Orthorhombic Y2Cu2Sn from first principles

The starting structure is a calculated one from the Alexandria database (agm002207899).

The geometry is from PBEsol (420 eV cutoff) under symmetry constraints. Values from the hybrid HSE06 follow a separate relaxation.

Computing times, on virtual CPUs of a shared AMD EPYC server
Method | k-points | One run
PBEsol | 10×10×11 | 38 s on 1 CPU
r2SCAN | 10×10×11 | 52 s on 1 CPU
HISS | 8×8×9 | 51 s on 8 CPUs
HSE06 | 8×8×9 | 56 s on 8 CPUs
One run is the wall time to compute the 5-atom cell from scratch, at fixed geometry with those k-points, plus any analysis of its bands, orbitals and charges, which differs between methods.

The plasma energy is the unscreened one, from the bands' slopes on the Fermi surface, which was sampled on a fine grid of its own, and not on the k-mesh. It is not the plasmon's energy, which is shifted by transitions between bands. Among metals that have been measured, Drude fits to optical data mostly come within 10% of such values for simple and noble metals. They are up to about 40% lower for transition metals and their compounds, and lower still for strongly correlated ones. The mean over directions is a root mean square. The resistivity is only the part that phonons cause in a perfect, ordered crystal, by the Boltzmann equation with harmonic phonons and no thermal expansion. In tests, half of 74 compounds measured 1.1 to 2 times r2SCAN's value, or 1.2 to 2.1 times PBEsol's, in part from their defects. A quarter measured more, carbides often several times as much, and a few about a third less than was computed. The mean over directions is the inverse of the mean conductivity, and is near a polycrystal's value. HSE06 tends to make a metal's bands too wide and its moments too large, so a GGA is often nearer to measurement.

The crystal is orthorhombic (Cmmm). Its primitive cell in POSCAR format:
Y2Cu2Sn
1.0
2.1257 -6.7656 0
2.1257 6.7656 0
0 0 3.5674
Cu Y Sn
2 2 1
Direct
0.7019 0.2981 0.5
0.2981 0.7019 0.5
0.8685 0.1315 0
0.1315 0.8685 0
0.5 0.5 0.5

Formation energy (eV/atom): PBEsol gives −0.511, HSE06 gives −0.525
Volume per atom (Å³): PBEsol gives 20.52, HSE06 gives 21.47
Resistivity from phonons at 300 K (mean over directions), in μΩ cm: PBEsol gives 38.2
Drude plasma energy (mean over directions), in eV: PBEsol gives 4.12

It has no band gap in PBEsol. It has none in HISS or HSE06 either.

At 0 K, PBEsol finds no imaginary vibration in a supercell of 180 atoms.